Crystal record: Na2Co3Au (P63/mmc)

The starting structure is that of KAu2 (P63/mmc), with the Au on one of its sites replaced by Co, and K replaced by Na.

Method
VASP relaxed the atoms and the lattice in PBE, with PBE PAW potentials (Na_pv, Co, Au), a 520 eV cutoff, Gaussian smearing of 0.1 eV and 6×6×3 k-points along the computed cell's own vectors. The spins are collinear and spin–orbit coupling is left out, so no moment has an orbital part. An atom's moment is the part within a sphere round it, so the atoms' moments needn't add up to the cell's. In a test, such moments on V to Ni lay typically 0.2 to 0.4 μB from measured ordered moments. In a test, a search of spin orders like the one below ended with antiparallel spins for three in four known antiferromagnets, and with parallel ones for seven in eight ferromagnets.

Computing times, on virtual CPUs of a shared Intel Xeon server
Method | k-points | Work | Runs | Total CPU time
PBE (VASP) | 6×6×3 | 1 cell of 12 atoms, relaxed | 5 | 1.9 h
A total includes any relaxation, mostly from another method's geometry, and further runs for band edges, spin states, other properties or references, whose cells and meshes can differ.

The PBE formation energy is against the pure elements, each relaxed by the same method, and has no fitted corrections. In a test on known compounds, such values lay typically 0.05 eV per atom from measured enthalpies, and over 0.18 in one case of ten.

Structure
The crystal is hexagonal, P63/mmc (No. 194), with a = 4.914 Å, c = 9.134 Å. These and the sites are of the conventional cell, and the computed one has 12 atoms.

Element | Site | Position | Spin moment in PBE (μB)
Na | 4f | 2/3, 1/3, 0.0626 | −0.02
Co | 6h | 0.1694, 0.3389, 1/4 | 1.71
Au | 2a | 0, 0, 0 | 0.04

Results
Net spin moment of the 12-atom cell: PBE gives 9.68 μB
Formation energy: PBE gives 0.282 eV/atom
Volume: PBE gives 15.92 Å³ per atom

In PBE the state given has parallel spins, and no gap or one of under 0.1 eV. Its spins started with sizes of 2.5 μB on Co. The crystal was first relaxed from a start with parallel spins, and two other patterns of signs were then tried at that geometry. The first state is the one given. The nearest other had antiparallel spins that cancel, and lay 20 meV per atom of Co above it. An order that wasn't tried may lie lower. The relaxation kept the symmetry of the atoms and their starting spins. Any distortions of under 0.02 Å were then averaged out.

As the formation energy is positive, the crystal is unstable against its elements in this method.